Relaxed structures: InGa2PSb2

In InGa2PSb2, one Ga atom in 12 (site 1 of 4) was replaced by Zn or Cd. All runs used one cell of 36 atoms, in which the atoms and the lattice relaxed.

InGa2PSb2 (P3m1), relaxed in r2SCAN (VASP):
{"group": "P3m1", "cell": {"a": 4.263, "c": 21.291}, "sites": [["Ga", "1b", "1/3", "2/3", 0.3133], ["Ga", "1b", "1/3", "2/3", 0.67], ["Ga", "1c", "2/3", "1/3", 0.1705], ["Ga", "1c", "2/3", "1/3", 0.8386], ["In", "1b", "1/3", "2/3", 0.0194], ["In", "1c", "2/3", "1/3", 0.494], ["P", "1b", "1/3", "2/3", 0.1389], ["P", "1c", "2/3", "1/3", 0.2827], ["Sb", "1b", "1/3", "2/3", 0.4383], ["Sb", "1b", "1/3", "2/3", 0.7951], ["Sb", "1c", "2/3", "1/3", 0.6265], ["Sb", "1c", "2/3", "1/3", 0.9625]]}

InGa2PSb2 (P3m1), relaxed in PBEsol (VASP):
{"group": "P3m1", "cell": {"a": 4.241, "c": 21.2}, "sites": [["Ga", "1b", "1/3", "2/3", 0.33], ["Ga", "1b", "1/3", "2/3", 0.6875], ["Ga", "1c", "2/3", "1/3", 0.1612], ["Ga", "1c", "2/3", "1/3", 0.8297], ["In", "1b", "1/3", "2/3", 0.98], ["In", "1c", "2/3", "1/3", 0.506], ["P", "1b", "1/3", "2/3", 0.8605], ["P", "1c", "2/3", "1/3", 0.7173], ["Sb", "1b", "1/3", "2/3", 0.2049], ["Sb", "1b", "1/3", "2/3", 0.5622], ["Sb", "1c", "2/3", "1/3", 0.0372], ["Sb", "1c", "2/3", "1/3", 0.3737]]}

InGa2PSb2 (P3m1), relaxed in BEEF-vdW (VASP):
{"group": "P3m1", "cell": {"a": 4.339, "c": 21.689}, "sites": [["Ga", "1b", "1/3", "2/3", 0.33], ["Ga", "1b", "1/3", "2/3", 0.6869], ["Ga", "1c", "2/3", "1/3", 0.161], ["Ga", "1c", "2/3", "1/3", 0.8295], ["In", "1b", "1/3", "2/3", 0.9802], ["In", "1c", "2/3", "1/3", 0.5064], ["P", "1b", "1/3", "2/3", 0.8611], ["P", "1c", "2/3", "1/3", 0.7177], ["Sb", "1b", "1/3", "2/3", 0.2047], ["Sb", "1b", "1/3", "2/3", 0.5618], ["Sb", "1c", "2/3", "1/3", 0.0369], ["Sb", "1c", "2/3", "1/3", 0.3737]]}

InGa2PSb2 (P3m1), relaxed in LDA (SIESTA):
{"group": "P3m1", "cell": {"a": 4.222, "c": 21.067}, "sites": [["Ga", "1b", "1/3", "2/3", 0.3131], ["Ga", "1b", "1/3", "2/3", 0.6699], ["Ga", "1c", "2/3", "1/3", 0.17], ["Ga", "1c", "2/3", "1/3", 0.8387], ["In", "1b", "1/3", "2/3", 0.0194], ["In", "1c", "2/3", "1/3", 0.4941], ["P", "1b", "1/3", "2/3", 0.1392], ["P", "1c", "2/3", "1/3", 0.283], ["Sb", "1b", "1/3", "2/3", 0.4383], ["Sb", "1b", "1/3", "2/3", 0.7951], ["Sb", "1c", "2/3", "1/3", 0.6263], ["Sb", "1c", "2/3", "1/3", 0.9628]]}

Zn substituting for Ga (site 1 of 4) in InGa2PSb2 (P3m1), 1 in 12, relaxed in r2SCAN (VASP):
{"group": "P31m", "cell": {"a": 7.339, "c": 21.403}, "sites": [["Ga", "1a", 0, 0, 0.8411], ["Ga", "2b", "1/3", "2/3", 0.1689], ["Ga", "2b", "1/3", "2/3", 0.8383], ["Ga", "3c", 0, 0.3298, 0.311], ["Ga", "3c", 0, 0.3318, 0.6706], ["In", "1a", 0, 0, 0.4935], ["In", "2b", "1/3", "2/3", 0.4954], ["In", "3c", 0, 0.3374, 0.0229], ["P", "1a", 0, 0, 0.2817], ["P", "2b", "1/3", "2/3", 0.2815], ["P", "3c", 0, 0.3395, 0.14], ["Sb", "1a", 0, 0, 0.6255], ["Sb", "1a", 0, 0, 0.9641], ["Sb", "2b", "1/3", "2/3", 0.6271], ["Sb", "2b", "1/3", "2/3", 0.961], ["Sb", "3c", 0, 0.3316, 0.7949], ["Sb", "3c", 0, 0.3352, 0.4371], ["Zn", "1a", 0, 0, 0.17]]}

Zn substituting for Ga (site 1 of 4) in InGa2PSb2 (P3m1), 1 in 12, relaxed in PBEsol (VASP):
{"group": "P31m", "cell": {"a": 7.298, "c": 21.311}, "sites": [["Ga", "1a", 0, 0, 0.8415], ["Ga", "2b", "1/3", "2/3", 0.1686], ["Ga", "2b", "1/3", "2/3", 0.8385], ["Ga", "3c", 0, 0.3301, 0.3103], ["Ga", "3c", 0, 0.3317, 0.6707], ["In", "1a", 0, 0, 0.4933], ["In", "2b", "1/3", "2/3", 0.4956], ["In", "3c", 0, 0.3373, 0.0235], ["P", "1a", 0, 0, 0.2812], ["P", "2b", "1/3", "2/3", 0.2815], ["P", "3c", 0, 0.3375, 0.1408], ["Sb", "1a", 0, 0, 0.625], ["Sb", "1a", 0, 0, 0.9644], ["Sb", "2b", "1/3", "2/3", 0.6269], ["Sb", "2b", "1/3", "2/3", 0.9613], ["Sb", "3c", 0, 0.3314, 0.7949], ["Sb", "3c", 0, 0.3355, 0.4364], ["Zn", "1a", 0, 0, 0.1694]]}

Zn substituting for Ga (site 1 of 4) in InGa2PSb2 (P3m1), 1 in 12, relaxed in BEEF-vdW (VASP):
{"group": "P31m", "cell": {"a": 7.467, "c": 21.806}, "sites": [["Ga", "1a", 0, 0, 0.8416], ["Ga", "2b", "1/3", "2/3", 0.1687], ["Ga", "2b", "1/3", "2/3", 0.8384], ["Ga", "3c", 0, 0.3299, 0.3109], ["Ga", "3c", 0, 0.3319, 0.6706], ["In", "1a", 0, 0, 0.4932], ["In", "2b", "1/3", "2/3", 0.4951], ["In", "3c", 0, 0.338, 0.0234], ["P", "1a", 0, 0, 0.2811], ["P", "2b", "1/3", "2/3", 0.2808], ["P", "3c", 0, 0.3401, 0.14], ["Sb", "1a", 0, 0, 0.6254], ["Sb", "1a", 0, 0, 0.9648], ["Sb", "2b", "1/3", "2/3", 0.6269], ["Sb", "2b", "1/3", "2/3", 0.9613], ["Sb", "3c", 0, 0.3313, 0.795], ["Sb", "3c", 0, 0.3352, 0.437], ["Zn", "1a", 0, 0, 0.1698]]}

Zn substituting for Ga (site 1 of 4) in InGa2PSb2 (P3m1), 1 in 12, relaxed in LDA (SIESTA):
{"group": "P31m", "cell": {"a": 7.26, "c": 21.175}, "sites": [["Ga", "1a", 0, 0, 0.8409], ["Ga", "2b", "1/3", "2/3", 0.1685], ["Ga", "2b", "1/3", "2/3", 0.8387], ["Ga", "3c", 0, 0.3302, 0.3106], ["Ga", "3c", 0, 0.332, 0.6705], ["In", "1a", 0, 0, 0.4935], ["In", "2b", "1/3", "2/3", 0.4954], ["In", "3c", 0, 0.3363, 0.0233], ["P", "1a", 0, 0, 0.281], ["P", "2b", "1/3", "2/3", 0.2817], ["P", "3c", 0, 0.335, 0.1409], ["Sb", "1a", 0, 0, 0.6251], ["Sb", "1a", 0, 0, 0.964], ["Sb", "2b", "1/3", "2/3", 0.6267], ["Sb", "2b", "1/3", "2/3", 0.9617], ["Sb", "3c", 0, 0.3319, 0.7949], ["Sb", "3c", 0, 0.3352, 0.4366], ["Zn", "1a", 0, 0, 0.1691]]}

Cd substituting for Ga (site 1 of 4) in InGa2PSb2 (P3m1), 1 in 12, relaxed in r2SCAN (VASP):
{"group": "P31m", "cell": {"a": 7.369, "c": 21.446}, "sites": [["Cd", "1a", 0, 0, 0.1667], ["Ga", "1a", 0, 0, 0.8428], ["Ga", "2b", "1/3", "2/3", 0.1688], ["Ga", "2b", "1/3", "2/3", 0.8367], ["Ga", "3c", 0, 0.33, 0.6707], ["Ga", "3c", 0, 0.3311, 0.3122], ["In", "1a", 0, 0, 0.4923], ["In", "2b", "1/3", "2/3", 0.4971], ["In", "3c", 0, 0.3426, 0.0214], ["P", "1a", 0, 0, 0.2872], ["P", "2b", "1/3", "2/3", 0.2816], ["P", "3c", 0, 0.3583, 0.138], ["Sb", "1a", 0, 0, 0.6246], ["Sb", "1a", 0, 0, 0.9662], ["Sb", "2b", "1/3", "2/3", 0.6284], ["Sb", "2b", "1/3", "2/3", 0.959], ["Sb", "3c", 0, 0.3296, 0.7949], ["Sb", "3c", 0, 0.338, 0.4383]]}

Cd substituting for Ga (site 1 of 4) in InGa2PSb2 (P3m1), 1 in 12, relaxed in PBEsol (VASP):
{"group": "P31m", "cell": {"a": 7.326, "c": 21.355}, "sites": [["Cd", "1a", 0, 0, 0.1666], ["Ga", "1a", 0, 0, 0.8436], ["Ga", "2b", "1/3", "2/3", 0.1687], ["Ga", "2b", "1/3", "2/3", 0.8366], ["Ga", "3c", 0, 0.3293, 0.6707], ["Ga", "3c", 0, 0.3315, 0.3117], ["In", "1a", 0, 0, 0.4916], ["In", "2b", "1/3", "2/3", 0.4974], ["In", "3c", 0, 0.343, 0.0219], ["P", "1a", 0, 0, 0.2868], ["P", "2b", "1/3", "2/3", 0.2816], ["P", "3c", 0, 0.3558, 0.1388], ["Sb", "1a", 0, 0, 0.6236], ["Sb", "1a", 0, 0, 0.9668], ["Sb", "2b", "1/3", "2/3", 0.6284], ["Sb", "2b", "1/3", "2/3", 0.959], ["Sb", "3c", 0, 0.3288, 0.7948], ["Sb", "3c", 0, 0.3389, 0.4377]]}

Cd substituting for Ga (site 1 of 4) in InGa2PSb2 (P3m1), 1 in 12, relaxed in BEEF-vdW (VASP):
{"group": "P31m", "cell": {"a": 7.497, "c": 21.851}, "sites": [["Cd", "1a", 0, 0, 0.1666], ["Ga", "1a", 0, 0, 0.8433], ["Ga", "2b", "1/3", "2/3", 0.1687], ["Ga", "2b", "1/3", "2/3", 0.8368], ["Ga", "3c", 0, 0.3298, 0.6707], ["Ga", "3c", 0, 0.3311, 0.3121], ["In", "1a", 0, 0, 0.4917], ["In", "2b", "1/3", "2/3", 0.4969], ["In", "3c", 0, 0.3433, 0.0219], ["P", "1a", 0, 0, 0.2865], ["P", "2b", "1/3", "2/3", 0.2809], ["P", "3c", 0, 0.3584, 0.1381], ["Sb", "1a", 0, 0, 0.6242], ["Sb", "1a", 0, 0, 0.967], ["Sb", "2b", "1/3", "2/3", 0.6283], ["Sb", "2b", "1/3", "2/3", 0.9593], ["Sb", "3c", 0, 0.3293, 0.795], ["Sb", "3c", 0, 0.3384, 0.4382]]}

Cd substituting for Ga (site 1 of 4) in InGa2PSb2 (P3m1), 1 in 12, relaxed in LDA (SIESTA):
{"group": "P31m", "cell": {"a": 7.288, "c": 21.213}, "sites": [["Cd", "1a", 0, 0, 0.1666], ["Ga", "1a", 0, 0, 0.8429], ["Ga", "2b", "1/3", "2/3", 0.1686], ["Ga", "2b", "1/3", "2/3", 0.8368], ["Ga", "3c", 0, 0.3297, 0.6706], ["Ga", "3c", 0, 0.3314, 0.312], ["In", "1a", 0, 0, 0.492], ["In", "2b", "1/3", "2/3", 0.4971], ["In", "3c", 0, 0.3417, 0.0217], ["P", "1a", 0, 0, 0.2862], ["P", "2b", "1/3", "2/3", 0.2818], ["P", "3c", 0, 0.3525, 0.139], ["Sb", "1a", 0, 0, 0.6238], ["Sb", "1a", 0, 0, 0.9663], ["Sb", "2b", "1/3", "2/3", 0.6281], ["Sb", "2b", "1/3", "2/3", 0.9595], ["Sb", "3c", 0, 0.3294, 0.7947], ["Sb", "3c", 0, 0.3383, 0.4379]]}
